Relaxed structures: InGa2AlP4

In InGa2AlP4, one Al atom in 5 was replaced by Zn or Sn. All runs used one cell of 40 atoms, in which the atoms and the lattice relaxed.

Zn substituting for Al in InGa2AlP4 (I-4), 1 in 5, relaxed in r2SCAN:
{"group": "I-4", "cell": {"a": 12.466, "c": 11.088}, "sites": [["Al", "8g", 0.1006, 0.7996, 0.7495], ["Ga", "2b", 0, 0, 0.5], ["Ga", "2d", 0, 0.5, 0.75], ["Ga", "8g", 0.0984, 0.2997, 0.001], ["Ga", "8g", 0.0991, 0.7994, 0.2484], ["In", "2a", 0, 0, 0], ["In", "8g", 0.101, 0.3015, 0.4993], ["P", "8g", 0.0418, 0.6526, 0.1311], ["P", "8g", 0.0474, 0.1423, 0.3701], ["P", "8g", 0.0521, 0.1581, 0.8692], ["P", "8g", 0.0581, 0.6468, 0.6296], ["P", "8g", 0.2418, 0.2537, 0.1309], ["Zn", "2c", 0, 0.5, 0.25]]}

Sn substituting for Al in InGa2AlP4 (I-4), 1 in 5, relaxed in r2SCAN:
{"group": "I-4", "cell": {"a": 12.543, "c": 11.148}, "sites": [["Al", "8g", 0.1016, 0.7991, 0.7498], ["Ga", "2b", 0, 0, 0.5], ["Ga", "2d", 0, 0.5, 0.75], ["Ga", "8g", 0.0991, 0.8039, 0.2512], ["Ga", "8g", 0.1018, 0.298, 0.9968], ["In", "2a", 0, 0, 0], ["In", "8g", 0.1004, 0.2973, 0.5038], ["P", "8g", 0.0454, 0.6636, 0.1213], ["P", "8g", 0.0487, 0.1417, 0.3706], ["P", "8g", 0.0505, 0.1576, 0.8683], ["P", "8g", 0.0583, 0.6469, 0.6308], ["P", "8g", 0.2411, 0.2547, 0.1319], ["Sn", "2c", 0, 0.5, 0.25]]}
